Relaxed structures: Cr3PtN

Biaxial strain was applied to Cr3PtN in the (111) plane. Positive strain is tensile. Indices refer to the conventional cell of the ordered crystal (Pm-3m). The atoms and the rest of the lattice relaxed, so that the only stress is the imposed one.

Cr3PtN (Pm-3m), spin-polarized, relaxed in PBE (GPAW):
{"group": "Pm-3m", "cell": {"a": 3.838}, "sites": [["Cr", "3c", 0, 0.5, 0.5], ["N", "1b", 0.5, 0.5, 0.5], ["Pt", "1a", 0, 0, 0]]}

Cr3PtN (Pm-3m), +1.2% biaxial strain in the (111) plane, spin-polarized, relaxed in PBE (GPAW):
{"group": "R-3m", "cell": {"a": 5.493, "c": 6.588}, "sites": [["Cr", "9e", 0, 0.5, 0], ["N", "3b", 0, 0, 0.5], ["Pt", "3a", 0, 0, 0]]}

Cr3PtN (Pm-3m), +2.4% biaxial strain in the (111) plane, spin-polarized, relaxed in PBE (GPAW):
{"group": "R-3m", "cell": {"a": 5.558, "c": 6.531}, "sites": [["Cr", "9e", 0, 0.5, 0], ["N", "3b", 0, 0, 0.5], ["Pt", "3a", 0, 0, 0]]}

Cr3PtN (Pm-3m), +3.6% biaxial strain in the (111) plane, spin-polarized, relaxed in PBE (GPAW):
{"group": "R-3m", "cell": {"a": 5.623, "c": 6.475}, "sites": [["Cr", "9e", 0, 0.5, 0], ["N", "3b", 0, 0, 0.5], ["Pt", "3a", 0, 0, 0]]}

Cr3PtN (Pm-3m), +3.6% biaxial strain in the (111) plane, other dimensions held, spin-polarized, relaxed in PBE (GPAW):
{"group": "R-3m", "cell": {"a": 5.623, "c": 6.647}, "sites": [["Cr", "9e", 0, 0.5, 0], ["N", "3b", 0, 0, 0.5], ["Pt", "3a", 0, 0, 0]]}
